Magnetic moments of DyFe8Cd3 (R3m)

The starting structure is that of Mg3PrNi8 (R3m), with Pr replaced by Dy, Ni replaced by Fe, and Mg replaced by Cd.

Method
VASP relaxed the atoms and the lattice in PBE, with PBE PAW potentials (Fe_pv, Cd, Dy_3), a 520 eV cutoff, Gaussian smearing of 0.1 eV and 6×6×6 k-points along the computed cell's own vectors. The spins are collinear and spin–orbit coupling is left out, so no moment has an orbital part. An atom's moment is the part within a sphere round it, so the atoms' moments needn't add up to the cell's. In a test, such moments on V to Ni lay typically 0.2 to 0.4 μB from measured ordered moments. In a test, a search of spin orders like the one below ended with antiparallel spins for three in four known antiferromagnets, and with parallel ones for seven in eight ferromagnets.

Computing times, on virtual CPUs of a shared Intel Xeon server
Method | k-points | Work | Runs | Total CPU time
PBE (VASP) | 6×6×6 | 1 cell of 12 atoms, relaxed | 5 | 9.2 h
A total includes any relaxation, mostly from another method's geometry, and further runs for band edges, spin states, other properties or references, whose cells and meshes can differ.

The 4f electrons of Dy are frozen in the core, as in Dy³⁺, so no computed moment includes theirs. By Hund's rules the free ion has 10 μB, from spin and orbit together, and a crystal's field can lower that. The PBE formation energy is against the pure elements, each relaxed by the same method, and has no fitted corrections. In a test on known compounds, such values lay typically 0.05 eV per atom from measured enthalpies, and over 0.18 in one case of ten.

Structure
The crystal is trigonal, R3m (No. 160, hexagonal axes), with a = 5.030 Å, c = 24.717 Å. These and the sites are of the conventional cell, and the computed one has 12 atoms.

Element | Site | Position | Spin moment in PBE, without the 4f electrons of Dy (μB)
Fe | 9b | 0.5004, 0.0008, 0.0638 | 2.37
Fe | 9b | 1/3, 0.1667, 0.2279 | 2.42
Fe | 3a | 0, 0, 0.8122 | 2.36
Fe | 3a | 0, 0, 0.3130 | 2.41
Cd | 3a | 0, 0, 0.4999 | −0.06
Cd | 3a | 0, 0, 0.1262 | −0.05
Cd | 3a | 0, 0, 0.6232 | −0.06
Dy | 3a | 0, 0, 0.0003 | −0.42

Results
Property | Method and value
Net spin moment of the 12-atom cell, without the 4f electrons of Dy | PBE gives 18.38 μB
Formation energy | PBE gives 0.127 eV/atom
Volume | PBE gives 15.04 Å³ per atom

In PBE the state given has antiparallel spins that don't cancel, and no gap or one of under 0.1 eV. Its spins started with sizes of 3 μB on Fe. The crystal was first relaxed from a start with parallel spins, and two other patterns of signs were then tried at that geometry. The first state is the one given. The nearest other had antiparallel spins that cancel, and lay 28 meV per atom of Fe above it. An order that wasn't tried may lie lower. The relaxation kept the symmetry of the atoms and their starting spins. Any distortions of under 0.02 Å were then averaged out.

As the formation energy is positive, the crystal is unstable against its elements in this method.